Crystal record: AgHgH2 (P3m1)

AgHgH2 was modelled from AgCuH2 (P3m1; itself made from CuH by substitution) by replacing Cu by Hg.

How was it computed?
We optimised the atoms and lattice with plane-wave PBEsol in VASP, keeping the symmetry. For comparison we relaxed it with SCAN (VASP) and PBE (GPAW).

Computing times, on virtual CPUs of a shared server
Method | k-points | One run
PBEsol (VASP) | 12×12×6 | not given
PBE (GPAW) | 12×12×6 | 2 min on 2 CPUs
SCAN (VASP) | 12×12×6 | not given
One run is the wall time to compute the 4-atom cell from scratch, at fixed geometry with those k-points, plus any analysis of its bands, orbitals and charges, which differs between methods.

A machine-learned potential finds that this structure, once disturbed, distorts and gains at least 98 meV per atom. The density of states is a broadened average over interpolated bands, and can be 20% or more from the value at the Fermi level itself. PBEsol: This metal's phonons change too much with the k-mesh or smearing to give. The Fermi velocity is from interpolated bands, which at times puts it 10 to 20% too low.

What does the calculation predict?
Method | Formation energy (eV/atom) | Volume per atom (Å³) | Density of states at E_F (states/eV per atom) | Mean Fermi velocity (10⁵ m/s)
PBEsol | 0.388 | 12.91 | 0.28 | 7.0
SCAN | 0.457 | 13.34 | 0.28 | 6.9
PBE | 0.446 | 14.03 | 0.33 | 6.1

It has no band gap in PBEsol. The machine-learned potential SevenNet-0 has no result, as it relaxes the crystal to another structure.

What is known of its stability?
At 0 K, PBEsol finds it unstable, with imaginary vibration at the zone centre (down to 202i cm⁻¹). In PBEsol it is unstable against its elements.

Where are the atoms?
{"space_group": "P3m1 (No. 156)", "abc_angstrom": [3.202, 3.202, 5.816], "angles": [90, 90, 120], "sites": [["H", "1a", 0, 0, 0.1993], ["H", "1b", 0.3333, 0.6667, 0.5381], ["Hg", "1b", 0.3333, 0.6667, 0.9936], ["Ag", "1a", 0, 0, 0.5191]]}